MoCl3Br (Immm)

This crystal was built from WCl3Br (Immm) by replacing W by Mo.

Method
We optimised the atoms and lattice with plane-wave r2SCAN+rVV10 in our DFT code, keeping the symmetry. We then ran the hybrid HSE06 (our DFT code) and MGGAC (VASP) on the result. For comparison we relaxed it with rVV10 (our DFT code).

Computing times, on virtual CPUs of a shared AMD EPYC server
Method | k-points | One run
r2SCAN+rVV10 (our DFT code) | 6×6×6 | 69 s on 1 CPU
r2SCAN+rVV10 (VASP) | 6×6×6 | not given
rVV10 (our DFT code) | 6×6×6 | 54 s on 1 CPU
MGGAC (VASP) | 6×6×6 | not given
HSE06 (our DFT code) | 3×3×3 | 63 s on 1 CPU
PBEsol+DMFT (w2dynamics) | 6×6×6 | not given
One run is the wall time to compute the 10-atom cell from scratch, at fixed geometry with those k-points, plus any analysis of its bands, orbitals and charges, which differs between methods. Semilocal runs correct the energies, forces and stresses of HSE06 (our DFT code) for a coarse k-mesh, and a single run's time leaves them out. DMFT's k-points and times are for primitive cells, which can have fewer atoms, and one run covers its bands and all the iterations of its loop.

The formation energy's elemental references include the Br2 molecule. MGGAC is a meta-GGA whose exchange comes from a model hole and depends on the kinetic energy density alone. The HSE06 k-mesh is coarse, which can put its gap about 0.05 eV off. The density of states is a broadened average over interpolated bands, and can be 20% or more from the value at the Fermi level itself.

Structure
data_MoCl3Br
_symmetry_space_group_name_H-M 'Immm'
_symmetry_Int_Tables_number 71
_cell_length_a 6.632
_cell_length_b 7.977
_cell_length_c 9.151
_cell_angle_alpha 90
_cell_angle_beta 90
_cell_angle_gamma 90
loop_
_atom_site_label
_atom_site_fract_x
_atom_site_fract_y
_atom_site_fract_z
Cl1 0.5 0 0.2139
Cl2 0.2667 0.2853 0
Br1 0 0 0.1915
Mo1 0.3004 0 0

Properties
Property | Method and value
Band gap (eV) | r2SCAN+rVV10 gives 0.18, HSE06 gives 0.97, rVV10 gives 0.00, MGGAC gives 0.34
Formation energy (eV/atom) | r2SCAN+rVV10 gives −1.084, rVV10 gives −1.031
Volume per atom (Å³) | r2SCAN+rVV10 gives 24.21, rVV10 gives 24.38
Density of states within 0.4 eV of E_F (states/eV per atom) | rVV10 gives 0.60

Dynamical mean-field theory (PBEsol+DMFT in w2dynamics; U = 3.7 eV and J = 0.53 eV on Mo d; a static U of 3 eV on Br p and 4 eV on Cl p) describes the paramagnet at 600 K. Such results depend on U and J, and some true Mott insulators stay metals. The paramagnet is a metal whose quasiparticles are damped, so its mass enhancement is rough. It has a mass enhancement of 1.5 and no large unscreened d moment.

Stability
At 0 K, rVV10 finds almost no stiffness against one strain.